Relaxed structures: Sn3Ge8C

One point defect at a time was put into Sn3Ge8C: Sn vacancy (next to 2 Ge and 2 Sn); C interstitial; H interstitial. The perfect cell has 24 atoms. Its lattice was held, and the atoms relaxed.

A neutral Sn vacancy (next to 2 Ge and 2 Sn) in Sn3Ge8C (Pm), 24-atom cell, relaxed in LDA (GPAW):
23
Lattice="0 -7.8905 0 7.038 -3.9452 0.0469 0.0668 3.9452 9.8064" pbc="T T T"
Ge 6.979 -11.754 0.149
Ge 6.999 -7.808 2.471
Ge 3.38 -5.785 2.578
Ge 6.973 -3.863 2.589
Ge 3.38 -1.942 2.578
Ge 4.633 -7.808 3.208
Ge 4.673 -3.863 3.38
Ge 1.05 -5.825 3.526
Ge 1.05 -1.901 3.526
C 0.966 -5.812 5.545
C 0.966 -1.914 5.545
Ge 4.68 -7.808 5.683
Ge 4.761 -3.863 5.781
Sn 2.01 -3.863 6.185
Ge 6.123 -5.893 6.4
Ge 6.123 -1.834 6.4
Sn 1.946 0.082 6.466
Ge 6.075 -5.83 8.923
Sn 2.347 -3.863 8.917
Ge 6.075 -1.897 8.923
Sn 3.532 -1.427 9.729
Ge 0.313 0.082 9.687
Sn 3.532 1.591 9.729

A neutral C interstitial in Sn3Ge8C (Pm), 24-atom cell, relaxed in LDA (GPAW):
25
Lattice="0 -7.8905 0 7.038 -3.9452 0.0469 0.0668 3.9452 9.8064" pbc="T T T"
Sn 3.778 -6.062 0.024
Ge 0.052 -4.093 0.123
Ge 6.877 -3.93 0.086
Sn 3.186 -9.039 0.177
Ge 0.05 -4.04 2.54
Ge 0.155 -0.167 2.465
Ge 3.679 -2.002 2.617
Ge 3.524 -6.02 2.665
Ge 4.863 -4.056 3.217
Ge 1.133 -6.049 3.437
Ge 1.334 -2.147 3.381
Ge 4.824 -7.92 3.475
C 1.32 -2.534 5.279
C 1.037 -6.102 5.438
Ge 4.898 -4.018 5.629
Ge 4.841 -7.886 5.878
Sn 2.268 -4.371 5.992
Ge 6.212 -2.032 6.368
C 0.944 -1.779 6.376
Sn 2.101 0.132 6.416
Ge 5.971 -5.845 6.794
Sn 1.687 -2.947 8.255
Ge 6.27 -2.099 8.88
Sn 2.531 0.269 9.149
Ge 5.655 -5.864 9.247

A neutral H interstitial in Sn3Ge8C (Pm), 24-atom cell, relaxed in LDA (GPAW):
25
Lattice="0 -7.8905 0 7.038 -3.9452 0.0469 0.0668 3.9452 9.8064" pbc="T T T"
Sn 3.399 -2.532 0.027
Ge 6.787 -8.009 0.142
Ge 0.094 -7.815 0.146
Sn 3.846 -5.824 0.166
Ge 6.937 -7.995 2.563
Ge 7.007 -3.964 2.626
Ge 3.372 -2.114 2.657
Ge 3.462 -5.946 2.761
Ge 4.628 -8.013 3.321
Ge 4.724 -3.979 3.45
Ge 0.997 -2.065 3.421
Ge 1.086 -5.936 3.549
C 0.905 -2.097 5.411
C 1.072 -5.711 5.537
Ge 4.866 -7.988 5.729
H 1.484 -1.215 5.752
Ge 4.828 -3.964 5.857
Sn 2.074 -3.777 6.182
Ge 6.148 -6.012 6.359
Ge 6.276 -1.988 6.426
Sn 2.717 1.144 6.641
Sn 1.884 -0.686 8.516
Ge 5.894 -6.07 8.902
Sn 2.489 -4.016 8.927
Ge 6.291 -1.922 8.937
